Relaxed structures: MgTi5Ni6

One point defect at a time was put into MgTi5Ni6: Ti vacancy (site 1 of 3); Ti vacancy (site 2 of 3); Mg-on-Ti antisite (site 3 of 3). The perfect cell has 24 atoms. Its lattice was held, and the atoms relaxed.

MgTi5Ni6 (C2/m), relaxed in r2SCAN:
{"group": "C2/m", "cell": {"a": 7.408, "b": 12.655, "c": 4.223, "beta": 124.76}, "sites": [["Mg", "2a", 0, 0, 0], ["Ni", "4i", 0.2158, 0.5, 0.2155], ["Ni", "8j", 0.2283, 0.3187, 0.7283], ["Ti", "2d", 0, 0.5, 0.5], ["Ti", "4g", 0, 0.3305, 0], ["Ti", "4h", 0, 0.1576, 0.5]]}

MgTi5Ni6 (C2/m), relaxed in PBEsol:
{"group": "C2/m", "cell": {"a": 7.346, "b": 12.627, "c": 4.207, "beta": 124.94}, "sites": [["Mg", "2a", 0, 0, 0], ["Ni", "4i", 0.2175, 0.5, 0.2173], ["Ni", "8j", 0.2303, 0.3188, 0.7304], ["Ti", "2d", 0, 0.5, 0.5], ["Ti", "4g", 0, 0.3313, 0], ["Ti", "4h", 0, 0.1579, 0.5]]}

A neutral Ti vacancy (site 1 of 3) in MgTi5Ni6 (C2/m), 24-atom cell, relaxed in r2SCAN (doubtful: the result may have an error that comes from the set-up or the analysis):
{"group": "C2/m", "cell": {"a": 7.408, "b": 12.655, "c": 7.408, "beta": 110.48}, "sites": [["Mg", "4i", 0.1555, 0.5, 0.8455], ["Ni", "4i", 0.0161, 0, 0.8191], ["Ni", "4i", 0.1764, 0.5, 0.4856], ["Ni", "8j", 0.1273, 0.1737, 0.3821], ["Ni", "8j", 0.1281, 0.2956, 0.8591], ["Ti", "2c", 0, 0, 0.5], ["Ti", "4g", 0, 0.1583, 0], ["Ti", "4h", 0, 0.3323, 0.5], ["Ti", "8j", 0.2258, 0.3558, 0.2331]]}

A neutral Ti vacancy (site 1 of 3) in MgTi5Ni6 (C2/m), 24-atom cell, relaxed in PBEsol (doubtful: the result may have an error that comes from the set-up or the analysis):
{"group": "C2/m", "cell": {"a": 7.346, "b": 12.627, "c": 7.346, "beta": 110.12}, "sites": [["Mg", "4i", 0.1524, 0.5, 0.8492], ["Ni", "4i", 0.0122, 0, 0.8185], ["Ni", "4i", 0.177, 0.5, 0.4888], ["Ni", "8j", 0.1274, 0.1741, 0.3815], ["Ni", "8j", 0.129, 0.2956, 0.8586], ["Ti", "2c", 0, 0, 0.5], ["Ti", "4g", 0, 0.1586, 0], ["Ti", "4h", 0, 0.3323, 0.5], ["Ti", "8j", 0.2256, 0.3567, 0.2334]]}

A neutral Ti vacancy (site 2 of 3) in MgTi5Ni6 (C2/m), 24-atom cell, relaxed in r2SCAN:
23
Lattice="-2.1117 -3.0429 6.3277 2.1117 3.0429 6.3277 -4.2234 6.0858 0" pbc="T T T"
Mg 0 0 0.209
Ni 0.026 1.717 2.167
Ti -2.112 3.043 2.166
Ni -4.249 4.369 2.167
Ti 0 0 4.106
Ni -1.641 1.765 4.158
Ti -4.254 2.33 4.231
Ti 0.031 3.756 4.231
Ni -2.583 4.321 4.158
Ti -2.234 -0.02 6.024
Ti -1.989 6.106 6.024
Ni -0.003 1.392 6.307
Mg -2.112 3.043 6.293
Ni -4.22 4.694 6.307
Ni -4.232 1.479 6.653
Ni 0.008 4.607 6.653
Ni -2.078 1.339 8.152
Ni -2.145 4.747 8.152
Ti 0 0 8.358
Ti -0.28 3.03 8.723
Ti -3.943 3.056 8.723
Ni 0.447 1.233 10.528
Ni -4.67 4.852 10.528

A neutral Ti vacancy (site 2 of 3) in MgTi5Ni6 (C2/m), 24-atom cell, relaxed in PBEsol:
23
Lattice="-2.1035 -3.0109 6.3136 2.1035 3.0109 6.3136 -4.2069 6.0218 0" pbc="T T T"
Mg 0 0 0.212
Ni 0.021 1.702 2.167
Ti -2.103 3.011 2.165
Ni -4.228 4.32 2.167
Ti 0 0 4.091
Ni -1.63 1.752 4.153
Ti -4.237 2.255 4.223
Ti 0.03 3.767 4.223
Ni -2.577 4.27 4.153
Ti -2.23 -0.025 5.996
Ti -1.977 6.047 5.996
Ni -0.007 1.369 6.282
Mg -2.103 3.011 6.275
Ni -4.199 4.653 6.282
Ni -4.214 1.471 6.651
Ni 0.007 4.551 6.651
Ni -2.074 1.318 8.123
Ni -2.133 4.704 8.123
Ti 0 0 8.334
Ti -3.911 3.025 8.722
Ti -0.295 2.997 8.722
Ni 0.462 1.211 10.503
Ni -4.669 4.811 10.503

A neutral Mg-on-Ti antisite (site 3 of 3) in MgTi5Ni6 (C2/m), 24-atom cell, relaxed in r2SCAN (doubtful: the result may have an error that comes from the set-up or the analysis):
24
Lattice="-2.1117 -3.0429 6.3277 2.1117 3.0429 6.3277 -4.2234 6.0858 0" pbc="T T T"
Ti -2.119 2.938 2.13
Ni 0.165 1.712 2.254
Ni -4.048 4.352 2.278
Ti -0.036 -0.024 4.113
Ni -2.095 4.651 4.089
Ni -2.112 1.513 4.226
Ti 0 3.043 4.307
Ti -4.223 3.043 4.371
Ni -0.01 1.273 6.116
Ni 0.01 4.813 6.116
Ti -2.112 0 6.338
Ti -2.112 6.086 6.296
Ni -4.212 1.332 6.354
Mg 2.081 3.018 6.396
Mg -2.081 3.068 6.396
Ni -4.235 4.754 6.354
Mg 0 3.043 8.319
Ti -4.223 3.043 8.359
Ti 0.007 0.105 8.458
Ni -2.277 1.331 8.582
Ni -2.287 4.776 8.606
Ti -2.076 3.067 10.441
Ni -4.24 4.478 10.417
Ni 0 1.53 10.553

A neutral Mg-on-Ti antisite (site 3 of 3) in MgTi5Ni6 (C2/m), 24-atom cell, relaxed in PBEsol (doubtful: the result may have an error that comes from the set-up or the analysis):
24
Lattice="-2.1035 -3.0109 6.3136 2.1035 3.0109 6.3136 -4.2069 6.0218 0" pbc="T T T"
Ti -2.11 2.904 2.124
Ni 0.163 1.687 2.247
Ni -4.029 4.31 2.27
Ti -0.038 -0.028 4.109
Ni -2.08 4.607 4.067
Ni -2.094 1.502 4.218
Ti 0 3.011 4.295
Ti -4.207 3.011 4.364
Ni -0.014 1.263 6.111
Ni 0.014 4.758 6.111
Ti -2.103 0 6.324
Ni -4.193 1.322 6.348
Ni -4.221 4.7 6.348
Ti -2.103 6.022 6.277
Mg -2.074 3.041 6.379
Mg 2.074 2.981 6.379
Ti -4.207 3.011 8.335
Mg 0 3.011 8.305
Ti 0.007 0.107 8.437
Ni -2.266 1.324 8.56
Ni -2.282 4.723 8.584
Ti -2.066 3.039 10.422
Ni -4.23 4.426 10.381
Ni -0.009 1.509 10.532
